Crystal record: CsK2Cr2F9 (P-62c)

The starting structure is that of Cs3Fe2F9 (P-62c), with Fe replaced by Cr, and the Cs on one of its sites replaced by K.

VASP relaxed the atoms and the lattice in PBE+U, with PBE PAW potentials (F, K_sv, Cr_pv, Cs_sv), a 520 eV cutoff, Gaussian smearing of 0.05 eV, U = 3.7 eV on Cr d and 4×4×2 k-points along the computed cell's own vectors. r2SCAN was run once at that geometry, with no U, from the same starting spins. Its potential for Cr has the 3p shell in the core. The spins are collinear and spin–orbit coupling is left out, so no moment has an orbital part. An atom's moment is the part within a sphere round it, so the atoms' moments needn't add up to the cell's. In a test, such moments on V to Ni lay typically 0.2 to 0.4 μB from measured ordered moments. In a test, a search of spin orders like the one below ended with antiparallel spins for three in four known antiferromagnets, and with parallel ones for seven in eight ferromagnets.

Computing times, on virtual CPUs of a shared server
Method | k-points | Work | Runs | Total CPU time
PBE+U (VASP) | 4×4×2 | 1 cell of 28 atoms, relaxed | 6 | 4.9 h
r2SCAN (VASP) | 4×4×2 | 1 cell of 28 atoms, fixed geometry | 1 | 99 min
A total includes any relaxation, mostly from another method's geometry, and further runs for band edges, spin states, other properties or references, whose cells and meshes can differ.

The relaxed crystal lies within 0.1 Å of the higher symmetry P63/mmc. In a test of crystals so near a higher symmetry, about one in twenty had stopped over 1 meV per atom short of its minimum. The PBE+U formation energy is against the pure elements, each relaxed by the same method but with no U on Cr. It includes the fitted corrections of Wang et al. (2021) that the Materials Project uses: −0.462 eV for each F and −1.999 eV for each Cr. In a test on known compounds, such values lay typically 0.05 eV per atom from measured enthalpies, and over 0.18 in one case of ten. It doesn't show whether the crystal is stable against other compounds.

Net spin moment of the 28-atom cell: PBE+U gives 0.00 μB, r2SCAN gives 0.00 μB
Formation energy: PBE+U gives −3.077 eV/atom
Volume: PBE+U gives 17.52 Å³ per atom

In PBE+U the state given has antiparallel spins that cancel, and a gap at the computed k-points. Its spins started with sizes of 4 μB on Cr. The crystal was first relaxed from a start with parallel spins, and two other patterns of signs were then tried at that geometry. The lower lay 4 meV per atom of Cr below the first state, so it was relaxed in its turn and is the one given. The first had parallel spins, with a net moment of 12.00 μB for this cell. So small a difference leaves the true order open. The relaxation kept the symmetry of the atoms and their starting spins. Any distortions of under 0.02 Å were then averaged out.

The crystal is hexagonal (P-62c). Its 28-atom cell in POSCAR format:
CsK2Cr2F9
1.0
6.162 0 0
-3.081 5.3365 0
0 0 14.9221
F K Cr Cs
18 4 4 2
Direct
0.7245 0.8644 0.75
0.1356 0.8601 0.75
0.1399 0.2755 0.75
0.8644 0.7245 0.25
0.8601 0.1356 0.25
0.2755 0.1399 0.25
0.6938 0.8431 0.4101
0.1569 0.8508 0.4101
0.1492 0.3062 0.4101
0.6938 0.8431 0.0899
0.1569 0.8508 0.0899
0.1492 0.3062 0.0899
0.8431 0.6938 0.9101
0.8508 0.1569 0.9101
0.3062 0.1492 0.9101
0.8431 0.6938 0.5899
0.8508 0.1569 0.5899
0.3062 0.1492 0.5899
0.6667 0.3333 0.4565
0.6667 0.3333 0.0435
0.3333 0.6667 0.9565
0.3333 0.6667 0.5435
0 0 0.8451
0 0 0.6549
0 0 0.3451
0 0 0.1549
0.6667 0.3333 0.75
0.3333 0.6667 0.25

Spin moments in μB, in the same order of atoms:
PBE+U: 0.00 0.00 0.00 0.00 0.00 0.00 0.01 0.01 0.01 −0.01 −0.01 −0.01 0.01 0.01 0.01 −0.01 −0.01 −0.01 0.00 0.00 0.00 0.00 2.90 −2.90 2.90 −2.90 0.00 0.00
r2SCAN: 0.00 0.00 0.00 0.00 0.00 0.00 0.02 0.02 0.02 −0.02 −0.02 −0.02 0.02 0.02 0.02 −0.02 −0.02 −0.02 0.00 0.00 0.00 0.00 2.84 −2.84 2.84 −2.84 0.00 0.00